Relaxed structures: ScGeSbTe4

In ScGeSbTe4, one Ge atom in 4 was replaced by Li, Ga or In. All runs used one cell of 28 atoms, in which the atoms and the lattice relaxed.

Li substituting for Ge in ScGeSbTe4 (R3m), 1 in 4, relaxed in rev-vdW-DF2 (VASP):
{"group": "R3m", "cell": {"a": 8.349, "c": 40.938}, "sites": [["Ge", "9b", 0.0106, 0.5053, 0.0008], ["Li", "3a", 0, 0, 0.9982], ["Sb", "3a", 0, 0, 0.858], ["Sb", "9b", 0.0064, 0.5032, 0.8578], ["Sc", "3a", 0, 0, 0.1432], ["Sc", "9b", 0.0008, 0.5004, 0.1453], ["Te", "3a", 0, 0, 0.2851], ["Te", "3a", 0, 0, 0.4421], ["Te", "3a", 0, 0, 0.5683], ["Te", "3a", 0, 0, 0.7002], ["Te", "9b", 0.0028, 0.5014, 0.4408], ["Te", "9b", 0.0032, 0.5016, 0.5727], ["Te", "9b", 0.0042, 0.5021, 0.6997], ["Te", "9b", 0.1669, 0.3338, 0.6178]]}

Ga substituting for Ge in ScGeSbTe4 (R3m), 1 in 4, relaxed in rev-vdW-DF2 (VASP):
{"group": "R3m", "cell": {"a": 8.339, "c": 41.277}, "sites": [["Ga", "3a", 0, 0, 0.9994], ["Ge", "9b", 0.1669, 0.3338, 0.3318], ["Sb", "3a", 0, 0, 0.8579], ["Sb", "9b", 0.1695, 0.339, 0.1915], ["Sc", "3a", 0, 0, 0.1464], ["Sc", "9b", 0.1668, 0.3336, 0.4782], ["Te", "3a", 0, 0, 0.2834], ["Te", "3a", 0, 0, 0.4416], ["Te", "3a", 0, 0, 0.5744], ["Te", "3a", 0, 0, 0.7006], ["Te", "9b", 0.167, 0.334, 0.9042], ["Te", "9b", 0.1671, 0.3342, 0.0332], ["Te", "9b", 0.1678, 0.3356, 0.7752], ["Te", "9b", 0.1705, 0.341, 0.618]]}

In substituting for Ge in ScGeSbTe4 (R3m), 1 in 4, relaxed in rev-vdW-DF2 (VASP):
{"group": "R3m", "cell": {"a": 8.388, "c": 41.387}, "sites": [["Ge", "9b", 0.0012, 0.5006, 0.9985], ["In", "3a", 0, 0, 0.9999], ["Sb", "3a", 0, 0, 0.8582], ["Sb", "9b", 0.1686, 0.3372, 0.1911], ["Sc", "3a", 0, 0, 0.1461], ["Sc", "9b", 0.1679, 0.3358, 0.4785], ["Te", "3a", 0, 0, 0.2829], ["Te", "3a", 0, 0, 0.4432], ["Te", "3a", 0, 0, 0.5726], ["Te", "3a", 0, 0, 0.7002], ["Te", "9b", 0.1675, 0.3349, 0.7755], ["Te", "9b", 0.1675, 0.335, 0.9039], ["Te", "9b", 0.1685, 0.337, 0.6169], ["Te", "9b", 0.1742, 0.3484, 0.0346]]}
